Crystal record: W2CTi (P-6m2)

W2CTi was built from W2CSi (P-6m2; itself made from WC by substitution) by replacing Si by Ti.

How was it computed?
The geometry is from PBEsol (Quantum ESPRESSO, 50 Ry cutoff) under symmetry constraints. Values from the machine-learned potential MACE-MPA-0 follow a separate relaxation.

Computing times, on virtual CPUs of a shared server
Method | k-points | One run
PBEsol (Quantum ESPRESSO) | 13×13×5 | 3.5 min on 1 CPU
r2SCAN+rVV10 (VASP) | 13×13×5 | not given
MACE-MPA-0 | n/a | under 1 s on 1 CPU
One run is the wall time to compute the 4-atom cell from scratch, at fixed geometry with those k-points, plus any analysis of its bands, orbitals and charges, which differs between methods.

The cell's proportions changed by 23% as it relaxed. A machine-learned potential finds that this structure, once disturbed, distorts and gains at least 94 meV per atom. The formation energy's elemental references include diamond-cubic C. The plasma energy is the unscreened one, from the bands' slopes on the Fermi surface, which was sampled on a fine grid of its own, and not on the k-mesh. It is not the plasmon's energy, which is shifted by transitions between bands. Among metals that have been measured, Drude fits to optical data mostly come within 10% of such values for simple and noble metals. They are up to about 40% lower for transition metals and their compounds, and lower still for strongly correlated ones. The mean over directions is a root mean square, and can be far from the value in any one direction: here the values in the basal plane and along c differ by a factor of up to 2.5. Spin-orbit coupling can matter with W: in tests on metals with 5d elements, it lowered the plasma energy by 5% typically and 17% at most. The product ρλ of resistivity and mean free path follows from the Fermi surface alone, which was sampled on a fine grid of its own, and not on the k-mesh. It assumes one mean free path λ for all electrons, and gives neither ρ nor λ by itself. The smaller it is, the less resistivity a thin film's or wire's surfaces add. As a guide to real films it is rough: among metals that have been measured, fits to resistivity against thickness match it for some, and are larger for most, at times tenfold. The mean over directions is a harmonic one, and can be far from the value in any one direction: here the values in the basal plane and along c differ by a factor of up to 4.4. Spin-orbit coupling can matter with W: in tests on W and Pt, it raised ρλ by 10 to 25%.

What does the calculation predict?
Property | Method and value
Formation energy (eV/atom) | PBEsol gives 0.110, MACE-MPA-0 gives 0.147
Volume per atom (Å³) | PBEsol gives 13.47, MACE-MPA-0 gives 13.84
Drude plasma energy (mean over directions), in eV | PBEsol gives 4.38
Resistivity times mean free path, ρλ (mean over directions), in 10⁻¹⁶ Ω m² | PBEsol gives 8.6

It has no band gap in PBEsol, and the states at the Fermi level are mainly Ti d and W d.

What is known of its stability?
At 0 K, MACE-MPA-0 finds it unstable, with imaginary vibration at the zone centre (down to 51i cm⁻¹). In PBEsol it is unstable against its elements.

Where are the atoms?
The crystal is hexagonal (P-6m2). Its primitive cell in extended XYZ format, in Å:
4
Lattice="2.8485 0 0 -1.4243 2.4669 0 0 0 7.667" pbc="T T T"
C 1.424 0.822 0
Ti 1.424 0.822 3.834
W 0 0 6.252
W 0 0 1.415